Relaxed structures: Sb

The amount of Y in Sb was varied, by putting it in place of one Sb atom in cells of 54, 32 and 16 atoms. In each cell the atoms and the lattice relaxed.

Sb (R-3m), relaxed in rSCAN (VASP):
{"group": "R-3m", "cell": {"a": 4.347, "c": 11.664}, "sites": [["Sb", "6c", 0, 0, 0.2312]]}

Y substituting for Sb in Sb (R-3m), 1.85% Y, relaxed in r2SCAN (our DFT code):
{"group": "R3m", "cell": {"a": 13.022, "c": 34.751}, "sites": [["Sb", "3a", 0, 0, 0.0768], ["Sb", "3a", 0, 0, 0.2573], ["Sb", "3a", 0, 0, 0.4114], ["Sb", "3a", 0, 0, 0.5907], ["Sb", "3a", 0, 0, 0.7435], ["Sb", "9b", 0.1045, 0.5523, 0.5205], ["Sb", "9b", 0.1097, 0.5549, 0.7006], ["Sb", "9b", 0.1099, 0.5549, 0.3668], ["Sb", "9b", 0.1107, 0.5554, 0.8561], ["Sb", "9b", 0.1108, 0.2216, 0.3679], ["Sb", "9b", 0.1111, 0.2221, 0.5222], ["Sb", "9b", 0.2102, 0.1051, 0.9645], ["Sb", "9b", 0.2143, 0.1071, 0.1443], ["Sb", "9b", 0.2217, 0.4434, 0.9668], ["Sb", "9b", 0.2218, 0.1109, 0.634], ["Sb", "9b", 0.222, 0.444, 0.4783], ["Sb", "9b", 0.2221, 0.4441, 0.1456], ["Sb", "18c", 0.0003, 0.3334, 0.4108], ["Sb", "18c", 0.0025, 0.3335, 0.5912], ["Y", "3a", 0, 0, 0.9055]]}

Y substituting for Sb in Sb (R-3m), 1.85% Y, relaxed in PBEsol (VASP):
{"group": "R3m", "cell": {"a": 12.98, "c": 33.024}, "sites": [["Sb", "3a", 0, 0, 0.0773], ["Sb", "3a", 0, 0, 0.2552], ["Sb", "3a", 0, 0, 0.4132], ["Sb", "3a", 0, 0, 0.5884], ["Sb", "3a", 0, 0, 0.744], ["Sb", "9b", 0.0989, 0.5494, 0.5226], ["Sb", "9b", 0.1073, 0.5536, 0.3647], ["Sb", "9b", 0.108, 0.554, 0.699], ["Sb", "9b", 0.1102, 0.5551, 0.1905], ["Sb", "9b", 0.1102, 0.5551, 0.8582], ["Sb", "9b", 0.1108, 0.2216, 0.3663], ["Sb", "9b", 0.2073, 0.1036, 0.9662], ["Sb", "9b", 0.212, 0.106, 0.1423], ["Sb", "9b", 0.2198, 0.1099, 0.8107], ["Sb", "9b", 0.2215, 0.1107, 0.6353], ["Sb", "9b", 0.2219, 0.4439, 0.1441], ["Sb", "9b", 0.222, 0.4439, 0.9683], ["Sb", "18c", 0.0005, 0.3334, 0.4127], ["Sb", "18c", 0.0033, 0.334, 0.5896], ["Y", "3a", 0, 0, 0.9032]]}

Y substituting for Sb in Sb (R-3m), 1.85% Y, relaxed in LDA (our DFT code):
{"group": "R3m", "cell": {"a": 12.885, "c": 32.783}, "sites": [["Sb", "3a", 0, 0, 0.0773], ["Sb", "3a", 0, 0, 0.2553], ["Sb", "3a", 0, 0, 0.4131], ["Sb", "3a", 0, 0, 0.5886], ["Sb", "3a", 0, 0, 0.7439], ["Sb", "9b", 0.0992, 0.5496, 0.5225], ["Sb", "9b", 0.1073, 0.5536, 0.3649], ["Sb", "9b", 0.1085, 0.5542, 0.699], ["Sb", "9b", 0.1103, 0.5551, 0.1905], ["Sb", "9b", 0.1103, 0.5552, 0.8581], ["Sb", "9b", 0.1108, 0.2216, 0.3664], ["Sb", "9b", 0.2072, 0.1036, 0.966], ["Sb", "9b", 0.2126, 0.1063, 0.1425], ["Sb", "9b", 0.22, 0.11, 0.8109], ["Sb", "9b", 0.2215, 0.1108, 0.6352], ["Sb", "9b", 0.2219, 0.4439, 0.1443], ["Sb", "9b", 0.222, 0.444, 0.9682], ["Sb", "18c", 0, 0.3336, 0.0793], ["Sb", "18c", 0.0031, 0.3339, 0.5897], ["Y", "3a", 0, 0, 0.9031]]}

Y substituting for Sb in Sb (R-3m), 1.85% Y, relaxed in HSE06 (our DFT code):
{"group": "R3m", "cell": {"a": 12.946, "c": 34.566}, "sites": [["Sb", "3a", 0, 0, 0.2564], ["Sb", "3a", 0, 0, 0.4093], ["Sb", "3a", 0, 0, 0.5886], ["Sb", "3a", 0, 0, 0.7428], ["Sb", "3a", 0, 0, 0.9235], ["Sb", "9b", 0.1049, 0.2097, 0.0353], ["Sb", "9b", 0.1068, 0.2136, 0.8556], ["Sb", "9b", 0.1101, 0.555, 0.3666], ["Sb", "9b", 0.1107, 0.5554, 0.855], ["Sb", "9b", 0.1108, 0.5554, 0.1878], ["Sb", "9b", 0.111, 0.222, 0.3661], ["Sb", "9b", 0.2185, 0.437, 0.8129], ["Sb", "9b", 0.2214, 0.4427, 0.6328], ["Sb", "9b", 0.2216, 0.4432, 0.9666], ["Sb", "9b", 0.2217, 0.1108, 0.6321], ["Sb", "9b", 0.2219, 0.4437, 0.477], ["Sb", "9b", 0.2221, 0.1111, 0.4777], ["Sb", "18c", 0.0002, 0.3331, 0.2559], ["Sb", "18c", 0.0003, 0.3361, 0.7422], ["Y", "3a", 0, 0, 0.0947]]}

Y substituting for Sb in Sb (R-3m), 3.12% Y, relaxed in r2SCAN (our DFT code):
{"group": "R3m", "cell": {"a": 17.377, "c": 11.534}, "sites": [["Sb", "3a", 0, 0, 0.237], ["Sb", "9b", 0.0109, 0.5055, 0.758], ["Sb", "9b", 0.0803, 0.1606, 0.8949], ["Sb", "9b", 0.0835, 0.1671, 0.4417], ["Sb", "9b", 0.1654, 0.0827, 0.1043], ["Sb", "9b", 0.1672, 0.3344, 0.5708], ["Sb", "9b", 0.1748, 0.0874, 0.5657], ["Sb", "18c", 0.0011, 0.2486, 0.2333], ["Sb", "18c", 0.0013, 0.2508, 0.7737], ["Y", "3a", 0, 0, 0.7144]]}

Y substituting for Sb in Sb (R-3m), 3.12% Y, relaxed in PBEsol (VASP):
{"group": "R3m", "cell": {"a": 17.3, "c": 10.997}, "sites": [["Sb", "3a", 0, 0, 0.2442], ["Sb", "9b", 0.0146, 0.5073, 0.7491], ["Sb", "9b", 0.0776, 0.1552, 0.8959], ["Sb", "9b", 0.083, 0.1659, 0.4399], ["Sb", "9b", 0.1656, 0.0828, 0.1018], ["Sb", "9b", 0.1671, 0.3341, 0.5769], ["Sb", "9b", 0.1811, 0.0906, 0.5693], ["Sb", "18c", 0.0012, 0.2504, 0.7702], ["Sb", "18c", 0.0015, 0.249, 0.2394], ["Y", "3a", 0, 0, 0.6994]]}

Y substituting for Sb in Sb (R-3m), 3.12% Y, relaxed in LDA (our DFT code):
{"group": "R3m", "cell": {"a": 17.172, "c": 10.913}, "sites": [["Sb", "3a", 0, 0, 0.2436], ["Sb", "9b", 0.0141, 0.507, 0.7502], ["Sb", "9b", 0.0777, 0.1554, 0.8957], ["Sb", "9b", 0.083, 0.166, 0.4399], ["Sb", "9b", 0.1656, 0.0828, 0.1018], ["Sb", "9b", 0.1671, 0.3341, 0.5765], ["Sb", "9b", 0.1806, 0.0903, 0.5693], ["Sb", "18c", 0.0012, 0.2504, 0.7703], ["Sb", "18c", 0.0013, 0.2489, 0.2391], ["Y", "3a", 0, 0, 0.6999]]}

Y substituting for Sb in Sb (R-3m), 3.12% Y, relaxed in HSE06 (our DFT code):
{"group": "R3m", "cell": {"a": 17.276, "c": 11.472}, "sites": [["Sb", "3a", 0, 0, 0.2369], ["Sb", "9b", 0.0114, 0.5057, 0.7575], ["Sb", "9b", 0.0801, 0.1602, 0.8953], ["Sb", "9b", 0.0835, 0.1669, 0.4418], ["Sb", "9b", 0.1655, 0.0827, 0.1043], ["Sb", "9b", 0.1672, 0.3344, 0.5708], ["Sb", "9b", 0.1756, 0.0878, 0.5654], ["Sb", "18c", 0.0013, 0.2487, 0.2335], ["Sb", "18c", 0.0014, 0.2507, 0.7738], ["Y", "3a", 0, 0, 0.7136]]}

Y substituting for Sb in Sb (R-3m), 6.25% Y, relaxed in r2SCAN (our DFT code) (doubtful):
{"group": "R3m", "cell": {"a": 8.699, "c": 22.802}, "sites": [["Sb", "3a", 0, 0, 0.3789], ["Sb", "3a", 0, 0, 0.6305], ["Sb", "3a", 0, 0, 0.8781], ["Sb", "9b", 0.0016, 0.5008, 0.6119], ["Sb", "9b", 0.1676, 0.3351, 0.4441], ["Sb", "9b", 0.1742, 0.3484, 0.217], ["Sb", "9b", 0.1745, 0.349, 0.7172], ["Y", "3a", 0, 0, 0.1419]]}

Y substituting for Sb in Sb (R-3m), 6.25% Y, relaxed in PBEsol (VASP):
{"group": "R3m", "cell": {"a": 8.629, "c": 22.009}, "sites": [["Sb", "3a", 0, 0, 0.3754], ["Sb", "3a", 0, 0, 0.6367], ["Sb", "3a", 0, 0, 0.8745], ["Sb", "9b", 0.0007, 0.5003, 0.612], ["Sb", "9b", 0.1671, 0.3343, 0.4453], ["Sb", "9b", 0.1794, 0.3589, 0.7163], ["Sb", "9b", 0.1796, 0.3592, 0.215], ["Y", "3a", 0, 0, 0.1476]]}

Y substituting for Sb in Sb (R-3m), 6.25% Y, relaxed in LDA (our DFT code):
{"group": "R3m", "cell": {"a": 8.566, "c": 21.842}, "sites": [["Sb", "3a", 0, 0, 0.1252], ["Sb", "3a", 0, 0, 0.3643], ["Sb", "3a", 0, 0, 0.6243], ["Sb", "9b", 0.001, 0.5005, 0.8881], ["Sb", "9b", 0.0245, 0.5122, 0.1184], ["Sb", "9b", 0.0249, 0.5124, 0.6168], ["Sb", "9b", 0.1671, 0.3341, 0.7213], ["Y", "3a", 0, 0, 0.8528]]}

Y substituting for Sb in Sb (R-3m), 6.25% Y, relaxed in rSCAN (VASP):
{"group": "R3m", "cell": {"a": 8.71, "c": 22.863}, "sites": [["Sb", "3a", 0, 0, 0.379], ["Sb", "3a", 0, 0, 0.6301], ["Sb", "3a", 0, 0, 0.8782], ["Sb", "9b", 0.0016, 0.5008, 0.6119], ["Sb", "9b", 0.1676, 0.3351, 0.4442], ["Sb", "9b", 0.174, 0.3481, 0.2169], ["Sb", "9b", 0.1748, 0.3495, 0.7174], ["Y", "3a", 0, 0, 0.1418]]}

Y substituting for Sb in Sb (R-3m), 6.25% Y, relaxed in HSE06 (our DFT code):
{"group": "R3m", "cell": {"a": 8.644, "c": 22.702}, "sites": [["Sb", "3a", 0, 0, 0.3789], ["Sb", "3a", 0, 0, 0.6308], ["Sb", "3a", 0, 0, 0.878], ["Sb", "9b", 0.0016, 0.5008, 0.6118], ["Sb", "9b", 0.1677, 0.3354, 0.4439], ["Sb", "9b", 0.1751, 0.3502, 0.217], ["Sb", "9b", 0.1753, 0.3505, 0.7172], ["Y", "3a", 0, 0, 0.1425]]}
